Computed properties of Ti2Al3Pt3 (R-3m)

This crystal was derived from TiAl3 (Pm-3m) by making a 1 + 1 superlattice of Al and Pt (111) planes.

Method
We optimised the atoms and lattice with plane-wave r2SCAN in our DFT code, keeping the symmetry. For comparison we relaxed it with the hybrid HSE06 (our DFT code) and PBEsol (our DFT code).

Computing times, on virtual CPUs of a shared AMD EPYC server
Method | k-points | One run
r2SCAN (our DFT code) | 9×9×9 | 47 s on 1 CPU
r2SCAN (VASP) | 9×9×9 | not given
PBEsol (our DFT code) | 9×9×9 | 28 s on 1 CPU
OFR2 (VASP) | 9×9×9 | not given
r2SCAN+SOC (our DFT code) | 9×9×9 | 86 s on 2 CPUs
HSEsol (our DFT code) | 9×9×9 | 53 s on 12 CPUs
HSE06 (our DFT code) | 9×9×9 | 45 s on 12 CPUs
PBEsol+DMFT (w2dynamics) | 8×8×8 | not given
One run is the wall time to compute the 8-atom cell from scratch, at fixed geometry with those k-points, plus any analysis of its bands, orbitals and charges, which differs between methods. DMFT's k-points and times are for primitive cells, which can have fewer atoms, and one run covers its bands and all the iterations of its loop.

HSE06 tends to make a metal's bands too wide and its moments too large, so a GGA is often nearer to measurement. The density of states is a broadened average over interpolated bands, and can be 20% or more from the value at the Fermi level itself.

Structure
The crystal is trigonal (R-3m). Its primitive cell in JSON:
{"lattice_angstrom": [[5.6228, 0.0, 0.0], [-2.8114, 4.8695, 0.0], [0.0, 3.2463, 4.4095]], "species": ["Pt", "Pt", "Pt", "Al", "Al", "Al", "Ti", "Ti"], "fractional": [[0.5, 0.5, 0.0], [0.5, 0.0, 0.0], [0.0, 0.5, 0.0], [0.0, 0.5, 0.5], [0.0, 0.0, 0.5], [0.5, 0.5, 0.5], [0.0, 0.0, 0.0], [0.5, 0.0, 0.5]]}

Properties
Property | r2SCAN | HSE06 | PBEsol
Formation energy (eV/atom) | −0.813 | −0.866 | −0.770
Volume per atom (Å³) | 15.09 | 15.02 | 14.90
Bulk modulus (GPa) | n/a | n/a | 183
Density of states within 0.4 eV of E_F (states/eV per atom) | 0.57 | 0.41 | 0.62
Shear modulus (GPa) | n/a | n/a | 84
Debye temperature from elasticity (K) | n/a | n/a | 379

It has no band gap in r2SCAN, and the states at the Fermi level are mainly Ti d and Pt d. It has none in HSEsol or HSE06 either. The force field EAM disagrees on the shear modulus, giving 41 GPa. Dynamical mean-field theory (PBEsol+DMFT in w2dynamics; U = 3.7 eV and J = 0.57 eV on Ti d) describes the paramagnet at 600 K. Such results depend on U and J. The paramagnet is a Fermi liquid. It has a mass enhancement of 1.1 and no large unscreened d moment.

Stability
At 0 K, PBEsol finds no imaginary vibration at the zone centre.